Relaxed structures: CsW2N6

Hydrostatic pressure was applied to CsW2N6. The atoms and the lattice relaxed at each pressure.

CsW2N6 (Fd-3m), at 2.5 GPa, relaxed in PBE (VASP):
{"group": "Fd-3m", "origin": 2, "cell": {"a": 10.649}, "sites": [["Cs", "8a", 0.125, 0.125, 0.125], ["N", "48f", 0.0561, 0.375, 0.875], ["W", "16d", 0, 0, 0.5]]}

CsW2N6 (Fd-3m), at 5 GPa, relaxed in PBE (VASP):
{"group": "Fd-3m", "origin": 2, "cell": {"a": 10.556}, "sites": [["Cs", "8a", 0.125, 0.125, 0.125], ["N", "48f", 0.0587, 0.375, 0.875], ["W", "16d", 0, 0, 0.5]]}

CsW2N6 (Fd-3m), at 7.5 GPa, relaxed in PBE (VASP):
{"group": "Fd-3m", "origin": 2, "cell": {"a": 10.466}, "sites": [["Cs", "8a", 0.125, 0.125, 0.125], ["N", "48f", 0.0613, 0.375, 0.875], ["W", "16d", 0, 0, 0.5]]}

CsW2N6 (Fd-3m), at 10 GPa, relaxed in PBE (VASP):
{"group": "Fd-3m", "origin": 2, "cell": {"a": 10.38}, "sites": [["Cs", "8a", 0.125, 0.125, 0.125], ["N", "48f", 0.0639, 0.375, 0.875], ["W", "16d", 0, 0, 0.5]]}
